Relaxed structures: SrZn4Si3

In SrZn4Si3, one Sr atom in 4 was replaced by Zr or Ba. All runs used one cell of 32 atoms, in which the atoms and the lattice relaxed.

SrZn4Si3 (P4/mmm), relaxed in r2SCAN+SOC:
{"group": "P4/mmm", "cell": {"a": 4.33, "c": 7.708}, "sites": [["Si", "1b", 0, 0, 0.5], ["Si", "2h", 0.5, 0.5, 0.1547], ["Sr", "1a", 0, 0, 0], ["Zn", "4i", 0, 0.5, 0.323]]}

Zr substituting for Sr in SrZn4Si3 (P4/mmm), 1 in 4, relaxed in r2SCAN:
{"group": "I4/mmm", "cell": {"a": 8.582, "c": 15.313}, "sites": [["Si", "4d", 0, 0.5, 0.25], ["Si", "4e", 0, 0, 0.2633], ["Si", "16m", 0.2436, 0.2436, 0.0765], ["Sr", "2b", 0, 0, 0.5], ["Sr", "4c", 0, 0.5, 0], ["Zn", "16n", 0, 0.2392, 0.1637], ["Zn", "16n", 0, 0.2597, 0.3415], ["Zr", "2a", 0, 0, 0]]}

Zr substituting for Sr in SrZn4Si3 (P4/mmm), 1 in 4, relaxed in PBEsol:
{"group": "I4/mmm", "cell": {"a": 8.535, "c": 15.166}, "sites": [["Si", "4d", 0, 0.5, 0.25], ["Si", "4e", 0, 0, 0.2649], ["Si", "16m", 0.2434, 0.2434, 0.0769], ["Sr", "2b", 0, 0, 0.5], ["Sr", "4c", 0, 0.5, 0], ["Zn", "16n", 0, 0.2383, 0.1643], ["Zn", "16n", 0, 0.2598, 0.342], ["Zr", "2a", 0, 0, 0]]}

Zr substituting for Sr in SrZn4Si3 (P4/mmm), 1 in 4, relaxed in r2SCAN+SOC:
{"group": "I4/mmm", "cell": {"a": 8.575, "c": 15.329}, "sites": [["Si", "4d", 0, 0.5, 0.25], ["Si", "4e", 0, 0, 0.2633], ["Si", "16m", 0.2436, 0.2436, 0.0764], ["Sr", "2b", 0, 0, 0.5], ["Sr", "4c", 0, 0.5, 0], ["Zn", "16n", 0, 0.2394, 0.1637], ["Zn", "16n", 0, 0.2596, 0.3416], ["Zr", "2a", 0, 0, 0]]}

Ba substituting for Sr in SrZn4Si3 (P4/mmm), 1 in 4, relaxed in r2SCAN:
{"group": "I4/mmm", "cell": {"a": 8.721, "c": 15.386}, "sites": [["Ba", "2a", 0, 0, 0], ["Si", "4d", 0, 0.5, 0.25], ["Si", "4e", 0, 0, 0.2462], ["Si", "16m", 0.2479, 0.2479, 0.4221], ["Sr", "2b", 0, 0, 0.5], ["Sr", "4c", 0, 0.5, 0], ["Zn", "16n", 0, 0.2471, 0.3376], ["Zn", "16n", 0, 0.2538, 0.1615]]}

Ba substituting for Sr in SrZn4Si3 (P4/mmm), 1 in 4, relaxed in PBEsol:
{"group": "I4/mmm", "cell": {"a": 8.683, "c": 15.163}, "sites": [["Ba", "2a", 0, 0, 0], ["Si", "4d", 0, 0.5, 0.25], ["Si", "4e", 0, 0, 0.2462], ["Si", "16m", 0.2482, 0.2482, 0.4216], ["Sr", "2b", 0, 0, 0.5], ["Sr", "4c", 0, 0.5, 0], ["Zn", "16n", 0, 0.2473, 0.3374], ["Zn", "16n", 0, 0.2535, 0.1616]]}

Ba substituting for Sr in SrZn4Si3 (P4/mmm), 1 in 4, relaxed in r2SCAN+SOC:
{"group": "I4/mmm", "cell": {"a": 8.719, "c": 15.39}, "sites": [["Ba", "2a", 0, 0, 0], ["Si", "4d", 0, 0.5, 0.25], ["Si", "4e", 0, 0, 0.2461], ["Si", "16m", 0.2479, 0.2479, 0.4221], ["Sr", "2b", 0, 0, 0.5], ["Sr", "4c", 0, 0.5, 0], ["Zn", "16n", 0, 0.247, 0.3376], ["Zn", "16n", 0, 0.2538, 0.1615]]}
